Relaxed structures: Al4PAs3

In Al4PAs3, every As atom was replaced by N or Sb. Each began in the structure of Al4PAs3, and the atoms and the lattice relaxed within its symmetry.

Al4PAs3 (R3m), relaxed in PBE+D3 (CP2K):
{"group": "R3m", "cell": {"a": 3.992, "c": 39.134}, "sites": [["Al", "3a", 0, 0, 0.2519], ["Al", "3a", 0, 0, 0.5006], ["Al", "3a", 0, 0, 0.7494], ["Al", "3a", 0, 0, 0.9981], ["As", "3a", 0, 0, 0.1888], ["As", "3a", 0, 0, 0.4375], ["As", "3a", 0, 0, 0.6863], ["P", "3a", 0, 0, 0.9374]]}

Al4PN3 (R3m), relaxed in PBE+D3 (CP2K):
{"group": "R3m", "cell": {"a": 3.235, "c": 32.917}, "sites": [["Al", "3a", 0, 0, 0.0114], ["Al", "3a", 0, 0, 0.2369], ["Al", "3a", 0, 0, 0.4954], ["Al", "3a", 0, 0, 0.7534], ["N", "3a", 0, 0, 0.1796], ["N", "3a", 0, 0, 0.4378], ["N", "3a", 0, 0, 0.6954], ["P", "3a", 0, 0, 0.9401]]}

Al4PSb3 (R3m), relaxed in PBEsol (VASP):
{"group": "R3m", "cell": {"a": 4.237, "c": 41.639}, "sites": [["Al", "3a", 0, 0, 0.0057], ["Al", "3a", 0, 0, 0.2519], ["Al", "3a", 0, 0, 0.4983], ["Al", "3a", 0, 0, 0.7446], ["P", "3a", 0, 0, 0.0628], ["Sb", "3a", 0, 0, 0.3158], ["Sb", "3a", 0, 0, 0.5622], ["Sb", "3a", 0, 0, 0.8086]]}

Al4PSb3 (R3m), relaxed in PBE+D3 (CP2K):
{"group": "R3m", "cell": {"a": 4.262, "c": 41.814}, "sites": [["Al", "3a", 0, 0, 0.2553], ["Al", "3a", 0, 0, 0.5017], ["Al", "3a", 0, 0, 0.7481], ["Al", "3a", 0, 0, 0.9944], ["P", "3a", 0, 0, 0.9375], ["Sb", "3a", 0, 0, 0.1912], ["Sb", "3a", 0, 0, 0.4377], ["Sb", "3a", 0, 0, 0.6841]]}

Al4PSb3 (R3m), held on the lattice of Al4PAs3, relaxed in PBEsol (VASP):
{"group": "R3m", "cell": {"a": 3.98, "c": 38.992}, "sites": [["Al", "3a", 0, 0, 0.2571], ["Al", "3a", 0, 0, 0.5021], ["Al", "3a", 0, 0, 0.7478], ["Al", "3a", 0, 0, 0.993], ["P", "3a", 0, 0, 0.9351], ["Sb", "3a", 0, 0, 0.1927], ["Sb", "3a", 0, 0, 0.4383], ["Sb", "3a", 0, 0, 0.684]]}

Al4PSb3 (R3m), held on the lattice of Al4PAs3, relaxed in PBE+D3 (CP2K):
{"group": "R3m", "cell": {"a": 3.993, "c": 39.124}, "sites": [["Al", "3a", 0, 0, 0.2566], ["Al", "3a", 0, 0, 0.502], ["Al", "3a", 0, 0, 0.7479], ["Al", "3a", 0, 0, 0.9934], ["P", "3a", 0, 0, 0.9357], ["Sb", "3a", 0, 0, 0.1923], ["Sb", "3a", 0, 0, 0.4381], ["Sb", "3a", 0, 0, 0.684]]}
